Relaxed structures: Ca6AuSb2

The outermost plane of Ca on both faces of a (10-10) film of Ca6AuSb2 was replaced by Sr, Ba or La. The film has 18 atoms in its cell. They relaxed, at the in-plane lattice that an earlier step gave it.

A (10-10) film of Ca6AuSb2, about 14 Å thick (on the ordered crystal's own axes), relaxed in PBEsol:
18
Lattice="8.2156 0 0 0 4.5382 0 0 0 25.9034" pbc="T T F"
Ca 6.222 0 6.768
Sb 8.214 2.269 7.26
Ca 3.041 2.269 7.439
Au 4.091 0 9.292
Ca 0.693 0 9.44
Ca 6.072 2.269 9.461
Ca 2.988 2.269 11.035
Sb 8.15 2.269 11.88
Ca 5.714 0 12.316
Ca 1.606 0 13.588
Sb 4.043 2.269 14.024
Ca 7.096 2.269 14.868
Ca 1.965 2.269 16.443
Ca 4.801 0 16.464
Au 8.199 0 16.611
Ca 7.149 2.269 18.464
Sb 4.106 2.269 18.643
Ca 2.114 0 19.136

A (10-10) film of Ca6AuSb2, about 14 Å thick (on the ordered crystal's own axes), with Sr for the outermost Ca, relaxed in PBEsol:
18
Lattice="8.2156 0 0 0 4.5382 0 0 0 25.3702" pbc="T T F"
Sr 6.212 0 6.215
Sb 0.053 2.269 7.007
Ca 3.046 2.269 7.21
Au 4.077 0 9.063
Ca 0.692 0 9.184
Ca 6.075 2.269 9.152
Ca 2.982 2.269 10.79
Sb 8.134 2.269 11.599
Ca 5.699 0 12.035
Ca 1.591 0 13.336
Sb 4.026 2.269 13.771
Ca 7.09 2.269 14.58
Ca 4.8 0 16.186
Ca 1.967 2.269 16.218
Au 8.185 0 16.307
Ca 7.154 2.269 18.16
Sb 4.161 2.269 18.364
Sr 2.105 0 19.155

A (10-10) film of Ca6AuSb2, about 14 Å thick (on the ordered crystal's own axes), with Ba for the outermost Ca, relaxed in PBEsol:
18
Lattice="8.2156 0 0 0 4.5382 0 0 0 25.3702" pbc="T T F"
Ba 6.25 0 5.894
Sb 0.079 2.269 6.994
Ca 3.059 2.269 7.245
Au 4.046 0 9.1
Ca 6.064 2.269 9.106
Ca 0.7 0 9.195
Ca 2.978 2.269 10.821
Sb 8.113 2.269 11.568
Ca 5.682 0 12.025
Ca 1.574 0 13.345
Sb 4.005 2.269 13.803
Ca 7.085 2.269 14.549
Ca 4.808 0 16.175
Au 8.154 0 16.27
Ca 1.956 2.269 16.264
Ca 7.167 2.269 18.125
Sb 4.187 2.269 18.376
Ba 2.142 0 19.476

A (10-10) film of Ca6AuSb2, about 14 Å thick (on the ordered crystal's own axes), with La for the outermost Ca, relaxed in PBEsol:
18
Lattice="8.2156 0 0 0 4.5382 0 0 0 25.3702" pbc="T T F"
La 6.102 0 6.411
Sb 8.187 2.269 6.986
Ca 3.025 2.269 7.112
Au 4.121 0 8.893
Ca 0.714 0 9.185
Ca 6.068 2.269 9.228
Ca 3.023 2.269 10.745
Sb 8.18 2.269 11.598
Ca 5.767 0 12.101
Ca 1.659 0 13.269
Sb 4.072 2.269 13.772
Ca 7.131 2.269 14.625
Ca 1.96 2.269 16.142
Ca 4.822 0 16.186
Au 0.013 0 16.477
Ca 7.133 2.269 18.258
Sb 4.079 2.269 18.384
La 1.995 0 18.959
